Relaxed structures: KLaTi2O6

In KLaTi2O6, one K atom in 4 was replaced by Na, Ca or Ba. All runs used one cell of 40 atoms, in which the atoms and the lattice relaxed.

Na substituting for K in KLaTi2O6 (P4/mmm), 1 in 4, relaxed in r2SCAN (VASP):
{"group": "I4/mmm", "cell": {"a": 7.79, "c": 15.679}, "sites": [["K", "2b", 0, 0, 0.5], ["K", "4c", 0, 0.5, 0], ["La", "4d", 0, 0.5, 0.25], ["La", "4e", 0, 0, 0.2507], ["Na", "2a", 0, 0, 0], ["O", "8f", 0.25, 0.25, 0.25], ["O", "8h", 0.2439, 0.2439, 0], ["O", "16n", 0, 0.2488, 0.1355], ["O", "16n", 0, 0.2506, 0.3662], ["Ti", "16m", 0.2488, 0.2488, 0.1211]]}

Na substituting for K in KLaTi2O6 (P4/mmm), 1 in 4, relaxed in LDA (VASP):
{"group": "I4/mmm", "cell": {"a": 7.684, "c": 15.495}, "sites": [["K", "2b", 0, 0, 0.5], ["K", "4c", 0, 0.5, 0], ["La", "4d", 0, 0.5, 0.25], ["La", "4e", 0, 0, 0.2506], ["Na", "2a", 0, 0, 0], ["O", "8f", 0.25, 0.25, 0.25], ["O", "8h", 0.2438, 0.2438, 0], ["O", "16n", 0, 0.2492, 0.1361], ["O", "16n", 0, 0.2504, 0.3658], ["Ti", "16m", 0.249, 0.249, 0.1214]]}

Ca substituting for K in KLaTi2O6 (P4/mmm), 1 in 4, relaxed in r2SCAN (VASP):
{"group": "I4/mmm", "cell": {"a": 7.81, "c": 15.657}, "sites": [["Ca", "2a", 0, 0, 0], ["K", "2b", 0, 0, 0.5], ["K", "4c", 0, 0.5, 0], ["La", "4d", 0, 0.5, 0.25], ["La", "4e", 0, 0, 0.2508], ["O", "8f", 0.25, 0.25, 0.25], ["O", "8h", 0.235, 0.235, 0], ["O", "16n", 0, 0.2451, 0.1348], ["O", "16n", 0, 0.2516, 0.3674], ["Ti", "16m", 0.2495, 0.2495, 0.1222]]}

Ba substituting for K in KLaTi2O6 (P4/mmm), 1 in 4, relaxed in r2SCAN (VASP):
{"group": "I4/mmm", "cell": {"a": 7.856, "c": 15.682}, "sites": [["Ba", "2a", 0, 0, 0], ["K", "2b", 0, 0, 0.5], ["K", "4c", 0, 0.5, 0], ["La", "4d", 0, 0.5, 0.25], ["La", "4e", 0, 0, 0.2498], ["O", "8f", 0.25, 0.25, 0.25], ["O", "8h", 0.2487, 0.2487, 0], ["O", "16n", 0, 0.2481, 0.1342], ["O", "16n", 0, 0.2502, 0.3646], ["Ti", "16m", 0.2479, 0.2479, 0.377]]}
